Crystal record: Sc4In2C (I4/mmm)

Sc4In2C was modelled from Sc4In2O (I4/mmm) by replacing O by C.

How was it computed?
r2SCAN: meta-GGA DFT (our DFT code), gave the structure
HSE06: hybrid DFT (our DFT code), at the r2SCAN geometry
PBEsol: plane-wave DFT (our DFT code), relaxed for itself
MACE-MPA-0: machine-learned potential, relaxed for itself

Computing times, on virtual CPUs of a shared AMD EPYC server
Method | k-points | One run
r2SCAN (our DFT code) | 9×9×9 | 52 s on 1 CPU
r2SCAN (VASP) | 9×9×9 | not given
PBEsol (our DFT code) | 9×9×9 | 32 s on 1 CPU
r2SCAN+rVV10 (our DFT code) | 9×9×9 | 51 s on 2 CPUs
HSE06 (our DFT code) | 7×7×7 | 37 s on 6 CPUs
MACE-MPA-0 | n/a | under 1 s on 1 CPU
One run is the wall time to compute the 7-atom cell from scratch, at fixed geometry with those k-points, plus any analysis of its bands, orbitals and charges, which differs between methods.

A machine-learned potential finds that this structure, once disturbed, distorts and gains at least 127 meV per atom. The formation energy's elemental references include diamond-cubic C. HSE06 tends to make a metal's bands too wide and its moments too large, so a GGA is often nearer to measurement. The density of states is a broadened average over interpolated bands, and can be 20% or more from the value at the Fermi level itself.

Where are the atoms?
The crystal is tetragonal (I4/mmm). Its primitive cell in POSCAR format:
Sc4In2C
1.0
0 -4.5361 0
-4.5361 0 0
2.2681 -2.2681 -7.3074
C Sc In
1 4 2
Direct
0 0 0
0.5 0 0
0 0.5 0
0.1564 0.8436 0.6872
0.8436 0.1564 0.3128
0.3635 0.6365 0.2731
0.6365 0.3635 0.7269

What does the calculation predict?
Property | r2SCAN | HSE06 | PBEsol | MACE-MPA-0
Formation energy (eV/atom) | −0.585 | n/a | −0.483 | −0.477
Volume per atom (Å³) | 21.48 | n/a | 20.81 | 21.56
Density of states at E_F (states/eV per atom) | 0.67 | 0.56 | 0.67 | n/a
Highest phonon at Γ (cm⁻¹) | n/a | n/a | 504 | 438

It has no band gap in r2SCAN, and the states at the Fermi level are mainly Sc d and In p. It has none in HSE06 either.

What is known of its stability?
At 0 K, PBEsol finds it unstable against strain.